Crystal record: Ta3NbAs4S4 (Pm)

Ta3NbAs4S4 was derived from TaNO (P21/c) by replacing 25% of the Ta by Nb in an ordered pattern, then replacing N by As, then replacing O by S.

How was it computed?
r2SCAN: meta-GGA DFT, gave the structure
HSE06: hybrid DFT, relaxed for itself

Computing times, on virtual CPUs of a shared AMD EPYC server
Method | k-points | One run
r2SCAN | 5×6×6 | 3.3 min on 1 CPU
r2SCAN+rVV10 | 5×6×6 | 1.9 min on 1 CPU
HSE03 | 5×6×6 | 2.3 min on 8 CPUs
HSE06 | 5×6×6 | 2.6 min on 8 CPUs
One run is the wall time to compute the 12-atom cell from scratch, at fixed geometry with those k-points, plus any analysis of its bands, orbitals and charges, which differs between methods.

An atom moved by 0.9 Å as the cell relaxed, so its bonds may not be those that it was built with. The cell's proportions changed by 34% as it relaxed. The formation energy's elemental references include the S8 molecule. HSE06 tends to make a metal's bands too wide and its moments too large, so a GGA is often nearer to measurement. The density of states is a broadened average over interpolated bands, and can be 20% or more from the value at the Fermi level itself.

Where are the atoms?
{"space_group": "Pm (No. 6)", "abc_angstrom": [6.52, 4.974, 6.636], "angles": [90, 90.2, 90], "sites": [["As", "2c", 0.9299, 0.2491, 0.747], ["As", "2c", 0.0716, 0.2498, 0.2521], ["S", "1b", 0.6052, 0.5, 0.0888], ["S", "1a", 0.3899, 0, 0.9111], ["S", "1b", 0.3971, 0.5, 0.5933], ["S", "1a", 0.6047, 0, 0.4103], ["Nb", "1a", 0.7514, 0, 0.06], ["Ta", "1b", 0.2459, 0.5, 0.9398], ["Ta", "1a", 0.2545, 0, 0.5624], ["Ta", "1b", 0.7483, 0.5, 0.4362]]}

What is known of its stability?
At 0 K, r2SCAN finds no imaginary vibration at the zone centre.

What does the calculation predict?
Method | Formation energy (eV/atom) | Volume per atom (Å³) | Density of states within 0.4 eV of E_F (states/eV per atom)
r2SCAN | −0.630 | 17.93 | 0.59
HSE06 | −0.598 | 17.67 | 0.45

It has no band gap in r2SCAN, and the states at the Fermi level are mainly Ta d and Nb d. It has none in HSE03 or HSE06 either.